Relaxed structures: PtSeS

The Se and S atoms of PtSeS were arranged in different patterns on the sites that they share. All patterns used one cell of 12 atoms with 8 of these sites, and the atoms and the lattice relaxed.

PtSeS (P2/m), P2/m order with 67% unlike pairs, relaxed in HSE06+D3 (VASP):
{"group": "P2/m", "cell": {"a": 6.239, "b": 3.602, "c": 11.143, "beta": 100.23}, "sites": [["Pt", "2m", 0.0724, 0, 0.2417], ["Pt", "2n", 0.4275, 0.5, 0.7591], ["S", "2n", 0.1279, 0.5, 0.8628], ["S", "2n", 0.275, 0.5, 0.3465], ["Se", "2m", 0.2238, 0, 0.6334], ["Se", "2m", 0.367, 0, 0.1169]]}

PtSeS (P2/m), P2/m order with 67% unlike pairs, relaxed in rev-vdW-DF2 (VASP):
{"group": "P2/m", "cell": {"a": 6.319, "b": 3.65, "c": 10.842, "beta": 100.44}, "sites": [["Pt", "2m", 0.0687, 0, 0.239], ["Pt", "2n", 0.4307, 0.5, 0.762], ["S", "2n", 0.1321, 0.5, 0.8696], ["S", "2n", 0.2727, 0.5, 0.3482], ["Se", "2m", 0.2266, 0, 0.6294], ["Se", "2m", 0.363, 0, 0.1085]]}

PtSeS (P2/m), P2/m order with 67% unlike pairs, relaxed in r2SCAN+D3(BJ) (VASP):
{"group": "P2/m", "cell": {"a": 6.262, "b": 3.617, "c": 11.061, "beta": 100.46}, "sites": [["Pt", "2m", 0.0725, 0, 0.2427], ["Pt", "2n", 0.4274, 0.5, 0.7584], ["S", "2n", 0.1287, 0.5, 0.864], ["S", "2n", 0.2766, 0.5, 0.3498], ["Se", "2m", 0.2229, 0, 0.6299], ["Se", "2m", 0.3658, 0, 0.1153]]}

PtSeS (P2/m), P2/m order with 58% unlike pairs, relaxed in HSE06+D3 (VASP):
{"group": "P2/m", "cell": {"a": 6.25, "b": 3.608, "c": 11.08, "beta": 100.58}, "sites": [["Pt", "2m", 0.4168, 0, 0.7587], ["Pt", "2n", 0.0694, 0.5, 0.24], ["S", "2m", 0.1265, 0, 0.8701], ["S", "2n", 0.2203, 0.5, 0.6474], ["Se", "2m", 0.2818, 0, 0.3604], ["Se", "2n", 0.3711, 0.5, 0.1219]]}

PtSeS (P2/m), P2/m order with 58% unlike pairs, relaxed in rev-vdW-DF2 (VASP):
{"group": "P2/m", "cell": {"a": 6.334, "b": 3.657, "c": 10.768, "beta": 100.93}, "sites": [["Pt", "2m", 0.4187, 0, 0.7617], ["Pt", "2n", 0.0666, 0.5, 0.2367], ["S", "2m", 0.1301, 0, 0.8781], ["S", "2n", 0.2211, 0.5, 0.6448], ["Se", "2m", 0.2809, 0, 0.3632], ["Se", "2n", 0.3675, 0.5, 0.1137]]}

PtSeS (P2/m), P2/m order with 58% unlike pairs, relaxed in r2SCAN+D3(BJ) (VASP):
{"group": "P2/m", "cell": {"a": 6.275, "b": 3.622, "c": 11.0, "beta": 100.75}, "sites": [["Pt", "2m", 0.4167, 0, 0.7577], ["Pt", "2n", 0.0695, 0.5, 0.2409], ["S", "2m", 0.1272, 0, 0.8714], ["S", "2n", 0.219, 0.5, 0.6439], ["Se", "2m", 0.2829, 0, 0.3639], ["Se", "2n", 0.3702, 0.5, 0.1205]]}

PtSeS (Pm), Pm order with 50% unlike pairs, relaxed in HSE06+D3 (VASP):
{"group": "Pm", "cell": {"a": 6.248, "b": 3.606, "c": 11.091, "beta": 100.98}, "sites": [["Pt", "1a", 0.0687, 0, 0.2504], ["Pt", "1a", 0.904, 0, 0.7681], ["Pt", "1b", 0.4105, 0.5, 0.7681], ["Pt", "1b", 0.5613, 0.5, 0.2501], ["S", "1a", 0.2035, 0, 0.6621], ["S", "1a", 0.3612, 0, 0.1415], ["S", "1a", 0.6103, 0, 0.8747], ["S", "1b", 0.7042, 0.5, 0.6559], ["Se", "1a", 0.7732, 0, 0.3701], ["Se", "1b", 0.1147, 0.5, 0.8894], ["Se", "1b", 0.2731, 0.5, 0.3763], ["Se", "1b", 0.8572, 0.5, 0.1277]]}

PtSeS (Pm), Pm order with 50% unlike pairs, relaxed in rev-vdW-DF2 (VASP):
{"group": "Pm", "cell": {"a": 6.33, "b": 3.654, "c": 10.8, "beta": 101.42}, "sites": [["Pt", "1a", 0.0673, 0, 0.2473], ["Pt", "1a", 0.9054, 0, 0.7709], ["Pt", "1b", 0.4125, 0.5, 0.771], ["Pt", "1b", 0.5591, 0.5, 0.2468], ["S", "1a", 0.2032, 0, 0.6603], ["S", "1a", 0.3578, 0, 0.1339], ["S", "1a", 0.6136, 0, 0.8819], ["S", "1b", 0.7043, 0.5, 0.653], ["Se", "1a", 0.7736, 0, 0.3726], ["Se", "1b", 0.1179, 0.5, 0.8976], ["Se", "1b", 0.2734, 0.5, 0.3797], ["Se", "1b", 0.8539, 0.5, 0.1193]]}

PtSeS (Pm), Pm order with 50% unlike pairs, relaxed in r2SCAN+D3(BJ) (VASP):
{"group": "Pm", "cell": {"a": 6.272, "b": 3.621, "c": 11.01, "beta": 101.12}, "sites": [["Pt", "1a", 0.0685, 0, 0.2511], ["Pt", "1a", 0.9042, 0, 0.7674], ["Pt", "1b", 0.4107, 0.5, 0.7673], ["Pt", "1b", 0.5612, 0.5, 0.251], ["S", "1a", 0.2025, 0, 0.6588], ["S", "1a", 0.3603, 0, 0.1401], ["S", "1a", 0.6113, 0, 0.8761], ["S", "1b", 0.7036, 0.5, 0.6524], ["Se", "1a", 0.7742, 0, 0.3734], ["Se", "1b", 0.1158, 0.5, 0.891], ["Se", "1b", 0.2738, 0.5, 0.3797], ["Se", "1b", 0.8561, 0.5, 0.1261]]}

PtSeS (Pm), Pm order with 46% unlike pairs, relaxed in HSE06+D3 (VASP):
{"group": "Pm", "cell": {"a": 6.248, "b": 3.605, "c": 11.118, "beta": 101.22}, "sites": [["Pt", "1a", 0.0734, 0, 0.2504], ["Pt", "1a", 0.9061, 0, 0.769], ["Pt", "1b", 0.3985, 0.5, 0.768], ["Pt", "1b", 0.5666, 0.5, 0.2496], ["S", "1a", 0.1966, 0, 0.6586], ["S", "1a", 0.3657, 0, 0.139], ["S", "1b", 0.2749, 0.5, 0.3576], ["S", "1b", 0.8662, 0.5, 0.145], ["Se", "1a", 0.6107, 0, 0.8871], ["Se", "1a", 0.7782, 0, 0.3719], ["Se", "1b", 0.1115, 0.5, 0.893], ["Se", "1b", 0.6936, 0.5, 0.6451]]}

PtSeS (Pm), Pm order with 46% unlike pairs, relaxed in rev-vdW-DF2 (VASP):
{"group": "Pm", "cell": {"a": 6.333, "b": 3.654, "c": 10.805, "beta": 101.71}, "sites": [["Pt", "1a", 0.0719, 0, 0.2467], ["Pt", "1a", 0.908, 0, 0.7727], ["Pt", "1b", 0.3997, 0.5, 0.7714], ["Pt", "1b", 0.5649, 0.5, 0.2456], ["S", "1a", 0.1959, 0, 0.6568], ["S", "1a", 0.3624, 0, 0.1301], ["S", "1b", 0.2755, 0.5, 0.359], ["S", "1b", 0.8629, 0.5, 0.1369], ["Se", "1a", 0.614, 0, 0.8958], ["Se", "1a", 0.7787, 0, 0.3746], ["Se", "1b", 0.1152, 0.5, 0.9023], ["Se", "1b", 0.693, 0.5, 0.6423]]}

PtSeS (Pm), Pm order with 46% unlike pairs, relaxed in r2SCAN+D3(BJ) (VASP):
{"group": "Pm", "cell": {"a": 6.274, "b": 3.62, "c": 11.035, "beta": 101.31}, "sites": [["Pt", "1a", 0.0728, 0, 0.2508], ["Pt", "1a", 0.9067, 0, 0.7685], ["Pt", "1b", 0.3991, 0.5, 0.7675], ["Pt", "1b", 0.5661, 0.5, 0.2501], ["S", "1a", 0.1964, 0, 0.6556], ["S", "1a", 0.3646, 0, 0.1372], ["S", "1b", 0.2752, 0.5, 0.3607], ["S", "1b", 0.8649, 0.5, 0.1433], ["Se", "1a", 0.6119, 0, 0.8889], ["Se", "1a", 0.7785, 0, 0.375], ["Se", "1b", 0.1127, 0.5, 0.8948], ["Se", "1b", 0.6934, 0.5, 0.6421]]}
